Relaxed structures: WMoSeTe3

In WMoSeTe3, one Se atom in 4 was replaced by S, Cl or Sb. All runs used one cell of 24 atoms, in which the atoms and the lattice relaxed.

S substituting for Se in WMoSeTe3 (P3m1), 1 in 4, relaxed in rev-vdW-DF2 (VASP):
{"group": "P3m1", "cell": {"a": 6.936, "c": 13.775}, "sites": [["Mo", "1c", "2/3", "1/3", 0.7623], ["Mo", "3d", 0.164, 0.328, 0.7621], ["S", "1a", 0, 0, 0.867], ["Se", "3d", 0.0003, 0.5001, 0.8786], ["Te", "1a", 0, 0, 0.6245], ["Te", "1c", "2/3", "1/3", 0.1109], ["Te", "1c", "2/3", "1/3", 0.3791], ["Te", "3d", 0.0005, 0.5002, 0.6281], ["Te", "3d", 0.1663, 0.3327, 0.1105], ["Te", "3d", 0.1668, 0.3336, 0.3793], ["W", "1a", 0, 0, 0.2454], ["W", "3d", 0.0003, 0.5002, 0.245]]}

Cl substituting for Se in WMoSeTe3 (P3m1), 1 in 4, relaxed in rev-vdW-DF2 (VASP):
{"group": "P3m1", "cell": {"a": 6.954, "c": 13.749}, "sites": [["Cl", "1a", 0, 0, 0.8724], ["Mo", "1c", "2/3", "1/3", 0.7606], ["Mo", "3d", 0.167, 0.334, 0.7616], ["Se", "3d", 0.5004, 0.0008, 0.8772], ["Te", "1a", 0, 0, 0.6258], ["Te", "1c", "2/3", "1/3", 0.1109], ["Te", "1c", "2/3", "1/3", 0.38], ["Te", "3d", 0.0022, 0.5011, 0.6264], ["Te", "3d", 0.1665, 0.333, 0.1111], ["Te", "3d", 0.1668, 0.3335, 0.3798], ["W", "1a", 0, 0, 0.2457], ["W", "3d", 0.5001, 0.0003, 0.2455]]}
